Relaxed structures: Ta3RhCo8

In Ta3RhCo8, one Ta atom in 6 (next to 10 Co and 2 Rh) was replaced by Ti, Zr or Nb. All runs used one cell of 24 atoms, in which the atoms and the lattice relaxed.

Ta3RhCo8 (P2/m), relaxed in r2SCAN:
{"group": "P2/m", "cell": {"a": 5.143, "b": 3.634, "c": 8.116, "beta": 108.23}, "sites": [["Co", "1a", 0, 0, 0], ["Co", "1f", 0, 0.5, 0.5], ["Co", "2m", 0.332, 0, 0.6711], ["Co", "2n", 0.1682, 0.5, 0.835], ["Co", "2n", 0.3301, 0.5, 0.162], ["Rh", "1h", 0.5, 0.5, 0.5], ["Ta", "1d", 0.5, 0, 0], ["Ta", "2m", 0.1545, 0, 0.3274]]}

Ta3RhCo8 (P2/m), relaxed in PBEsol:
{"group": "P2/m", "cell": {"a": 5.125, "b": 3.623, "c": 8.085, "beta": 108.19}, "sites": [["Co", "1a", 0, 0, 0], ["Co", "1f", 0, 0.5, 0.5], ["Co", "2m", 0.3325, 0, 0.6706], ["Co", "2n", 0.1686, 0.5, 0.835], ["Co", "2n", 0.3297, 0.5, 0.1621], ["Rh", "1h", 0.5, 0.5, 0.5], ["Ta", "1d", 0.5, 0, 0], ["Ta", "2m", 0.1542, 0, 0.3274]]}

Ta3RhCo8 (P2/m), relaxed in HSE06:
{"group": "P2/m", "cell": {"a": 5.124, "b": 3.621, "c": 8.091, "beta": 108.29}, "sites": [["Co", "1a", 0, 0, 0], ["Co", "1f", 0, 0.5, 0.5], ["Co", "2m", 0.3317, 0, 0.6714], ["Co", "2n", 0.1684, 0.5, 0.8355], ["Co", "2n", 0.3309, 0.5, 0.162], ["Rh", "1h", 0.5, 0.5, 0.5], ["Ta", "1d", 0.5, 0, 0], ["Ta", "2m", 0.155, 0, 0.3277]]}

Ti substituting for Ta (next to 10 Co and 2 Rh) in Ta3RhCo8 (P2/m), 1 in 6, relaxed in r2SCAN:
24
Lattice="-5.1324 3.6216 -0.0044 -5.1324 -3.6216 -0.0044 2.5728 0 7.6932" pbc="T T T"
Co -5.134 0 -0.002
Co -3.853 -1.812 1.242
Co -3.853 1.812 1.242
Co -6.418 -1.81 1.264
Co -6.418 1.81 1.264
Co -7.672 0 2.528
Ta -5.163 0 2.53
Co -2.546 0 2.529
Ta -0.047 0 2.517
Co -6.414 -1.802 3.845
Co -6.414 1.802 3.845
Rh -3.835 -1.829 3.854
Rh -3.835 1.829 3.854
Ti -7.645 0 5.166
Co -5.163 0 5.154
Ta -2.518 0 5.171
Co -0.011 0 5.162
Co -3.836 -1.819 6.438
Co -1.285 -1.824 6.412
Co -3.836 1.819 6.438
Co -1.285 1.824 6.412
Co -7.694 0 7.669
Ta -5.122 0 7.682
Ta -0.001 0 7.682

Ti substituting for Ta (next to 10 Co and 2 Rh) in Ta3RhCo8 (P2/m), 1 in 6, relaxed in PBEsol:
24
Lattice="-5.1132 3.6113 -0.0085 -5.1132 -3.6113 -0.0085 2.5693 0 7.6662" pbc="T T T"
Co -5.114 0 -0.007
Co -3.84 -1.808 1.235
Co -3.84 1.808 1.235
Co -6.395 -1.805 1.254
Co -6.395 1.805 1.254
Co -7.644 0 2.516
Ta -5.143 0 2.516
Co -2.538 0 2.522
Ta -0.047 0 2.507
Co -6.388 -1.796 3.827
Rh -3.817 -1.825 3.837
Co -6.388 1.796 3.827
Rh -3.817 1.825 3.837
Ti -7.611 0 5.14
Co -5.137 0 5.127
Ta -2.504 0 5.149
Co -0.003 0 5.14
Co -3.813 -1.815 6.409
Co -1.273 -1.819 6.386
Co -3.813 1.815 6.409
Co -1.273 1.819 6.386
Co -7.659 0 7.632
Ta -5.097 0 7.649
Ta 0.005 0 7.654

Ti substituting for Ta (next to 10 Co and 2 Rh) in Ta3RhCo8 (P2/m), 1 in 6, relaxed in HSE06:
24
Lattice="-5.1129 3.6091 -0.0035 -5.1129 -3.6091 -0.0035 2.5617 0 7.6667" pbc="T T T"
Co -5.114 0 -0.001
Co -3.835 -1.806 1.238
Co -3.835 1.806 1.238
Co -6.393 -1.804 1.257
Co -6.393 1.804 1.257
Co -7.643 0 2.519
Ta -5.142 0 2.525
Co -2.533 0 2.518
Ta -0.044 0 2.511
Co -6.392 -1.796 3.834
Rh -3.822 -1.821 3.841
Co -6.392 1.796 3.834
Rh -3.822 1.821 3.841
Ti -7.619 0 5.149
Co -5.147 0 5.141
Co -0.011 0 5.146
Ta -2.511 0 5.152
Co -3.825 -1.813 6.415
Co -1.281 -1.817 6.393
Co -3.825 1.813 6.415
Co -1.281 1.817 6.393
Co -7.665 0 7.645
Ta -5.105 0 7.656
Ta 0 0 7.655

Zr substituting for Ta (next to 10 Co and 2 Rh) in Ta3RhCo8 (P2/m), 1 in 6, relaxed in r2SCAN:
24
Lattice="-5.1612 3.6454 -0.0088 -5.1612 -3.6454 -0.0088 2.5937 0 7.7423" pbc="T T T"
Co -5.162 0 -0.001
Co -0.001 0 0.039
Co -3.874 -1.815 1.246
Co -3.874 1.815 1.246
Co -6.453 -1.823 1.266
Co -6.453 1.823 1.266
Co -7.723 0 2.497
Ta -5.212 0 2.532
Co -2.555 0 2.531
Ta -0.033 0 2.537
Rh -3.872 -1.801 3.846
Co -1.275 -1.791 3.84
Rh -3.872 1.801 3.846
Co -1.275 1.791 3.84
Zr -7.69 0 5.187
Co -5.136 0 5.192
Ta -2.528 0 5.202
Co -0.038 0 5.185
Co -3.87 -1.795 6.498
Co -1.261 -1.794 6.481
Co -3.87 1.795 6.498
Co -1.261 1.794 6.481
Ta -5.157 0 7.727
Ta 0.022 0 7.732

Zr substituting for Ta (next to 10 Co and 2 Rh) in Ta3RhCo8 (P2/m), 1 in 6, relaxed in PBEsol:
24
Lattice="-5.141 3.6338 -0.0124 -5.141 -3.6338 -0.0124 2.5891 0 7.7145" pbc="T T T"
Co -5.142 0 -0.005
Co 0 0 0.036
Co -3.861 -1.81 1.24
Co -3.861 1.81 1.24
Co -6.429 -1.817 1.257
Co -6.429 1.817 1.257
Co -7.694 0 2.487
Ta -5.191 0 2.519
Co -2.547 0 2.524
Ta -0.032 0 2.527
Rh -3.854 -1.797 3.83
Co -1.268 -1.787 3.826
Rh -3.854 1.797 3.83
Co -1.268 1.787 3.826
Zr -7.654 0 5.164
Co -5.109 0 5.164
Ta -2.514 0 5.18
Co -0.029 0 5.162
Co -3.847 -1.79 6.468
Co -1.249 -1.789 6.454
Co -3.847 1.79 6.468
Co -1.249 1.789 6.454
Ta -5.131 0 7.694
Ta 0.027 0 7.703

Zr substituting for Ta (next to 10 Co and 2 Rh) in Ta3RhCo8 (P2/m), 1 in 6, relaxed in HSE06:
24
Lattice="-5.1422 3.6317 -0.0068 -5.1422 -3.6317 -0.0068 2.5812 0 7.7137" pbc="T T T"
Co -5.143 0 0
Co -0.001 0 0.036
Co -3.856 -1.809 1.243
Co -3.856 1.809 1.243
Co -6.429 -1.816 1.261
Co -6.429 1.816 1.261
Co -7.692 0 2.493
Ta -5.191 0 2.527
Co -2.545 0 2.521
Ta -0.031 0 2.531
Rh -3.86 -1.795 3.833
Co -1.273 -1.787 3.829
Rh -3.86 1.795 3.833
Co -1.273 1.787 3.829
Zr -7.667 0 5.171
Co -5.122 0 5.178
Ta -2.523 0 5.183
Co -0.041 0 5.169
Co -3.86 -1.791 6.474
Co -1.26 -1.79 6.46
Co -3.86 1.791 6.474
Co -1.26 1.79 6.46
Ta -5.141 0 7.701
Ta 0.019 0 7.704

Nb substituting for Ta (next to 10 Co and 2 Rh) in Ta3RhCo8 (P2/m), 1 in 6, relaxed in r2SCAN:
24
Lattice="-5.1435 3.6342 -0.0103 -5.1435 -3.6342 -0.0103 2.5872 0 7.7137" pbc="T T T"
Ta -7.716 0 -0.016
Co -5.143 0 -0.01
Ta -2.571 0 -0.006
Co 0 0 -0.001
Co -3.86 -1.817 1.241
Co -3.86 1.817 1.241
Co -6.43 -1.817 1.259
Co -6.43 1.817 1.259
Co -7.693 0 2.519
Ta -5.186 0 2.514
Co -2.548 0 2.53
Ta -0.041 0 2.524
Rh -3.85 -1.817 3.847
Rh -3.85 1.817 3.847
Co -1.279 -1.817 3.851
Co -1.279 1.817 3.851
Nb -7.654 0 5.172
Co -5.153 0 5.162
Ta -2.514 0 5.18
Co -0.009 0 5.172
Co -1.27 -1.817 6.435
Co -1.27 1.817 6.435
Co -3.84 -1.817 6.452
Co -3.84 1.817 6.452

Nb substituting for Ta (next to 10 Co and 2 Rh) in Ta3RhCo8 (P2/m), 1 in 6, relaxed in PBEsol:
24
Lattice="-5.1249 3.6224 -0.0129 -5.1249 -3.6224 -0.0129 2.5818 0 7.6871" pbc="T T T"
Ta -7.688 0 -0.02
Co -5.125 0 -0.013
Ta -2.561 0 -0.007
Co -3.848 -1.811 1.236
Co -3.848 1.811 1.236
Co -6.408 -1.811 1.251
Co -6.408 1.811 1.251
Co -7.667 0 2.511
Ta -5.168 0 2.502
Co -2.541 0 2.524
Ta -0.041 0 2.515
Rh -3.833 -1.812 3.831
Co -1.272 -1.812 3.838
Rh -3.833 1.812 3.831
Co -1.272 1.812 3.838
Nb -7.623 0 5.149
Co -5.129 0 5.137
Ta -2.501 0 5.16
Co -0.002 0 5.15
Co -3.82 -1.812 6.425
Co -1.261 -1.812 6.41
Co -3.82 1.812 6.425
Co -1.261 1.812 6.41
Co 2.582 0 7.685

Nb substituting for Ta (next to 10 Co and 2 Rh) in Ta3RhCo8 (P2/m), 1 in 6, relaxed in HSE06:
24
Lattice="-5.1227 3.6203 -0.0084 -5.1227 -3.6203 -0.0084 2.574 0 7.6843" pbc="T T T"
Co -5.123 0 -0.008
Co -3.841 -1.81 1.238
Co -3.841 1.81 1.238
Co -6.405 -1.81 1.253
Co -6.405 1.81 1.253
Co -7.66 0 2.512
Ta -5.165 0 2.509
Co -2.537 0 2.52
Ta -0.04 0 2.517
Co -6.398 -1.809 3.83
Rh -3.835 -1.812 3.835
Co -6.398 1.809 3.83
Rh -3.835 1.812 3.835
Co -5.137 0 5.147
Nb -7.627 0 5.153
Ta -2.507 0 5.16
Co -0.011 0 5.156
Co -3.83 -1.811 6.429
Co -1.267 -1.811 6.414
Co -3.83 1.811 6.429
Co -1.267 1.811 6.414
Ta -5.111 0 7.671
Ta 0.014 0 7.679
Co 2.574 0 7.682
